Relaxed structures: La2PtAu

Films of La2PtAu with (010) faces were cut to different thicknesses. Each has the bulk's composition, and bare surfaces. Indices refer to the conventional cell of the ordered crystal (Amm2). The in-plane lattice was held at the bulk's, and all atoms relaxed.

The (010) surface of La2PtAu (Amm2), 3.9 Å film, relaxed in PBEsol (Quantum ESPRESSO):
8
Lattice="11.1895 0 0 0 4.6039 0 0 0 14.974" pbc="T T F"
La 3.766 0 6.077
La 7.595 2.302 6.46
Au 0.777 0 7.159
Pt 4.646 2.302 7.454
Pt 10.241 2.302 7.52
Au 6.372 0 7.815
La 2 2.302 8.514
La 9.361 0 8.896

The (010) surface of La2PtAu (Amm2), 5.9 Å film, relaxed in PBEsol (Quantum ESPRESSO):
12
Lattice="11.1895 0 0 0 4.6039 0 0 0 16.9479" pbc="T T F"
Au 0.88 0 6.54
La 7.362 2.302 6.573
La 4.045 0 6.672
Pt 10.154 2.302 6.711
Au 6.559 0 8.474
La 9.651 0 8.474
La 1.473 2.302 8.474
Pt 4.572 2.302 8.474
Pt 10.154 2.302 10.237
La 4.045 0 10.276
Au 0.88 0 10.408
La 7.362 2.302 10.375

The (010) surface of La2PtAu (Amm2), 7.9 Å film, relaxed in PBEsol (Quantum ESPRESSO):
16
Lattice="11.1895 0 0 0 4.6039 0 0 0 18.9219" pbc="T T F"
La 3.961 0 6.511
Au 0.795 0 6.626
La 7.429 2.302 6.555
Pt 10.212 2.302 6.95
Pt 4.617 2.302 8.117
Au 6.557 0 8.258
La 1.517 2.302 8.505
La 9.67 0 8.68
La 4.075 0 10.242
La 7.112 2.302 10.417
Au 0.963 0 10.664
Pt 10.212 2.302 10.805
Pt 4.617 2.302 11.972
Au 6.389 0 12.295
La 9.556 0 12.411
La 1.834 2.302 12.367
